Computed properties of ScLiGa2 (R-3m)

This crystal was modelled from ScCuGa2 (R-3m) by replacing Cu by Li.

r2SCAN: meta-GGA DFT (our DFT code), gave the structure
PBEsol: plane-wave DFT (our DFT code), relaxed for itself

Computing times, on virtual CPUs of a shared AMD EPYC server
Method | k-points | One run
r2SCAN (our DFT code) | 11×11×11 | 44 s on 1 CPU
PBEsol (our DFT code) | 11×11×11 | 25 s on 1 CPU
MS2 (GPAW) | 11×11×11 | not given
MS-PBEl (VASP) | 11×11×11 | not given
HSE06 (our DFT code) | 10×10×10 | 37 s on 6 CPUs
One run is the wall time to compute the 4-atom cell from scratch, at fixed geometry with those k-points, plus any analysis of its bands, orbitals and charges, which differs between methods.

The plasma energy is the unscreened one, from the bands' slopes on the Fermi surface, which was sampled on a fine grid of its own, and not on the k-mesh. It is not the plasmon's energy, which is shifted by transitions between bands. Among metals that have been measured, Drude fits to optical data mostly come within 10% of such values for simple and noble metals. They are up to about 40% lower for transition metals and their compounds, and lower still for strongly correlated ones. The mean over directions is a root mean square. The resistivity is only the part that phonons cause in a perfect, ordered crystal, by the Boltzmann equation with harmonic phonons and no thermal expansion. In tests, half of 74 compounds measured 1.1 to 2 times r2SCAN's value, or 1.2 to 2.1 times PBEsol's, in part from their defects. A quarter measured more, carbides often several times as much, and a few about a third less than was computed. The mean over directions is the inverse of the mean conductivity, and is near a polycrystal's value.

The crystal is trigonal (R-3m). Its primitive cell in POSCAR format:
ScLiGa2
1.0
2.1035 3.6434 0
-2.1035 3.6434 0
0 -2.429 4.5747
Sc Li Ga
1 1 2
Direct
0 0 0
0.5 0.5 0.5
0.2147 0.2147 0.644
0.7853 0.7853 0.356

Method | Formation energy (eV/atom) | Volume per atom (Å³) | Resistivity from phonons at 300 K (mean over directions), in μΩ cm | Drude plasma energy (mean over directions), in eV
r2SCAN | −0.479 | 17.53 | 29.2 | 3.90
PBEsol | −0.445 | 17.09 | 30.6 | 4.13

It has no band gap in r2SCAN, and the states at the Fermi level are mainly Sc d and Ga p. It has none in HSE06 either.

At 0 K, r2SCAN finds no imaginary vibration in a supercell of 256 atoms.